Relaxed structures: NbWSSe3

The amount of As in NbWSSe3 was varied, by putting it in place of one Se atom (site 3 of 6) in cells of 48 and 12 atoms. In each cell the atoms and the lattice relaxed.

NbWSSe3 (P3m1), relaxed in r2SCAN+rVV10 (VASP):
{"group": "P3m1", "cell": {"a": 3.349, "c": 25.681}, "sites": [["Nb", "1c", "2/3", "1/3", 0.1255], ["Nb", "1c", "2/3", "1/3", 0.6276], ["S", "1a", 0, 0, 0.6868], ["S", "1c", "2/3", "1/3", 0.4384], ["Se", "1a", 0, 0, 0.0592], ["Se", "1a", 0, 0, 0.1919], ["Se", "1a", 0, 0, 0.5604], ["Se", "1c", "2/3", "1/3", 0.3157], ["Se", "1c", "2/3", "1/3", 0.807], ["Se", "1c", "2/3", "1/3", 0.9356], ["W", "1a", 0, 0, 0.3805], ["W", "1a", 0, 0, 0.8713]]}

NbWSSe3 (P3m1), relaxed in rev-vdW-DF2 (VASP):
{"group": "P3m1", "cell": {"a": 3.34, "c": 25.528}, "sites": [["Nb", "1c", "2/3", "1/3", 0.1254], ["Nb", "1c", "2/3", "1/3", 0.6278], ["S", "1a", 0, 0, 0.6879], ["S", "1c", "2/3", "1/3", 0.4395], ["Se", "1a", 0, 0, 0.058], ["Se", "1a", 0, 0, 0.193], ["Se", "1a", 0, 0, 0.5594], ["Se", "1c", "2/3", "1/3", 0.3146], ["Se", "1c", "2/3", "1/3", 0.8058], ["Se", "1c", "2/3", "1/3", 0.9367], ["W", "1a", 0, 0, 0.3807], ["W", "1a", 0, 0, 0.8713]]}

NbWSSe3 (P3m1), relaxed in LDA (Quantum ESPRESSO):
{"group": "P3m1", "cell": {"a": 3.288, "c": 24.924}, "sites": [["Nb", "1c", "2/3", "1/3", 0.1253], ["Nb", "1c", "2/3", "1/3", 0.6277], ["S", "1a", 0, 0, 0.6888], ["S", "1c", "2/3", "1/3", 0.4405], ["Se", "1a", 0, 0, 0.057], ["Se", "1a", 0, 0, 0.1938], ["Se", "1a", 0, 0, 0.5585], ["Se", "1c", "2/3", "1/3", 0.3139], ["Se", "1c", "2/3", "1/3", 0.8048], ["Se", "1c", "2/3", "1/3", 0.9375], ["W", "1a", 0, 0, 0.3809], ["W", "1a", 0, 0, 0.8712]]}

As substituting for Se (site 3 of 6) in NbWSSe3 (P3m1), 4.17% As, relaxed in r2SCAN+rVV10 (VASP):
{"group": "P3m1", "cell": {"a": 6.707, "c": 25.62}, "sites": [["As", "1a", 0, 0, 0.9373], ["Nb", "1a", 0, 0, 0.1248], ["Nb", "1a", 0, 0, 0.6287], ["Nb", "3d", 0.0095, 0.5047, 0.1243], ["Nb", "3d", 0.5056, 0.0112, 0.6278], ["S", "1a", 0, 0, 0.4381], ["S", "1c", "2/3", "1/3", 0.6891], ["S", "3d", 0.0001, 0.5001, 0.4381], ["S", "3d", 0.1685, 0.3371, 0.6865], ["Se", "1a", 0, 0, 0.3151], ["Se", "1a", 0, 0, 0.8076], ["Se", "1c", "2/3", "1/3", 0.0597], ["Se", "1c", "2/3", "1/3", 0.1892], ["Se", "1c", "2/3", "1/3", 0.5585], ["Se", "3d", 0.0005, 0.5002, 0.9366], ["Se", "3d", 0.1652, 0.3304, 0.0576], ["Se", "3d", 0.1662, 0.3324, 0.1915], ["Se", "3d", 0.1668, 0.3335, 0.5614], ["Se", "3d", 0.5001, 0.0001, 0.3151], ["Se", "3d", 0.5006, 0.0013, 0.8083], ["W", "1c", "2/3", "1/3", 0.38], ["W", "1c", "2/3", "1/3", 0.8726], ["W", "3d", 0.165, 0.3301, 0.8726], ["W", "3d", 0.1667, 0.3333, 0.38]]}

As substituting for Se (site 3 of 6) in NbWSSe3 (P3m1), 4.17% As, relaxed in rev-vdW-DF2 (VASP):
{"group": "P3m1", "cell": {"a": 6.68, "c": 25.478}, "sites": [["As", "1a", 0, 0, 0.9395], ["Nb", "1a", 0, 0, 0.1248], ["Nb", "1a", 0, 0, 0.6282], ["Nb", "3d", 0.0017, 0.5008, 0.1242], ["Nb", "3d", 0.5001, 0.0002, 0.6282], ["S", "1a", 0, 0, 0.4391], ["S", "1c", "2/3", "1/3", 0.6884], ["S", "3d", 0, 0.5, 0.4391], ["S", "3d", 0.1667, 0.3334, 0.6884], ["Se", "1a", 0, 0, 0.314], ["Se", "1a", 0, 0, 0.806], ["Se", "1c", "2/3", "1/3", 0.0571], ["Se", "1c", "2/3", "1/3", 0.1918], ["Se", "1c", "2/3", "1/3", 0.5596], ["Se", "3d", 0.0008, 0.5004, 0.9376], ["Se", "3d", 0.1657, 0.3314, 0.0567], ["Se", "3d", 0.1667, 0.3333, 0.5596], ["Se", "3d", 0.1668, 0.3336, 0.1924], ["Se", "3d", 0.5, 0, 0.314], ["Se", "3d", 0.5004, 0.0009, 0.8068], ["W", "1c", "2/3", "1/3", 0.3801], ["W", "1c", "2/3", "1/3", 0.8724], ["W", "3d", 0.1645, 0.3291, 0.8724], ["W", "3d", 0.1667, 0.3333, 0.3801]]}

As substituting for Se (site 3 of 6) in NbWSSe3 (P3m1), 16.7% As, relaxed in r2SCAN+rVV10 (VASP):
12
Lattice="3.3576 0 0 -1.6788 -2.9078 0 0 0 -25.4908" pbc="T T T"
As 0 -1.939 -23.923
W 1.679 -0.969 -22.304
Se 0 -1.939 -20.622
S 1.679 -0.969 -17.533
Nb 0 -1.939 -16.018
Se 1.679 -0.969 -14.291
S 0 -1.939 -11.153
W 1.679 -0.969 -9.666
Se 0 -1.939 -8.005
Se 1.679 -0.969 -4.842
Nb 0 -1.939 -3.146
Se 1.679 -0.969 -1.443

As substituting for Se (site 3 of 6) in NbWSSe3 (P3m1), 16.7% As, relaxed in rev-vdW-DF2 (VASP):
12
Lattice="3.335 0 0 -1.6675 -2.8882 0 0 0 -25.3995" pbc="T T T"
As 0 -1.925 -23.895
W 1.668 -0.963 -22.194
Se 0 -1.925 -20.495
S 1.668 -0.963 -17.492
Nb 0 -1.925 -15.957
Se 1.668 -0.963 -14.207
S 0 -1.925 -11.139
W 1.668 -0.963 -9.634
Se 0 -1.925 -7.947
Se 1.668 -0.963 -4.871
Nb 0 -1.925 -3.148
Se 1.668 -0.963 -1.417

As substituting for Se (site 3 of 6) in NbWSSe3 (P3m1), 16.7% As, relaxed in LDA (Quantum ESPRESSO):
12
Lattice="3.2807 0 0 -1.6403 -2.8412 0 0 0 -24.7243" pbc="T T T"
As 0 -1.894 -23.291
W 1.64 -0.947 -21.591
Se 0 -1.894 -19.918
S 1.64 -0.947 -17.053
Nb 0 -1.894 -15.528
Se 1.64 -0.947 -13.798
S 0 -1.894 -10.873
W 1.64 -0.947 -9.383
Se 0 -1.894 -7.712
Se 1.64 -0.947 -4.774
Nb 0 -1.894 -3.07
Se 1.64 -0.947 -1.353
